Relaxed structures: RhSi

In RhSi, every Rh atom was replaced by Co, Ni or Ru. Each began in the structure of RhSi, and the atoms and the lattice relaxed within its symmetry.

RhSi (P213), relaxed in r2SCAN+rVV10:
{"group": "P2_13", "cell": {"a": 4.672}, "sites": [["Rh", "4a", 0.1529, 0.1529, 0.1529], ["Si", "4a", 0.1578, 0.3422, 0.6578]]}

CoSi (P213), held on the lattice of RhSi, relaxed in r2SCAN:
{"group": "P2_13", "cell": {"a": 4.682}, "sites": [["Co", "4a", 0.1185, 0.1185, 0.1185], ["Si", "4a", 0.1649, 0.3351, 0.6649]]}

CoSi (P213), held on the lattice of RhSi, relaxed in PBEsol:
{"group": "P2_13", "cell": {"a": 4.672}, "sites": [["Co", "4a", 0.1225, 0.1225, 0.1225], ["Si", "4a", 0.1638, 0.3362, 0.6638]]}

CoSi (P213), held on the lattice of RhSi, relaxed in r2SCAN+rVV10:
{"group": "P2_13", "cell": {"a": 4.672}, "sites": [["Co", "4a", 0.1205, 0.1205, 0.1205], ["Si", "4a", 0.1643, 0.3357, 0.6643]]}
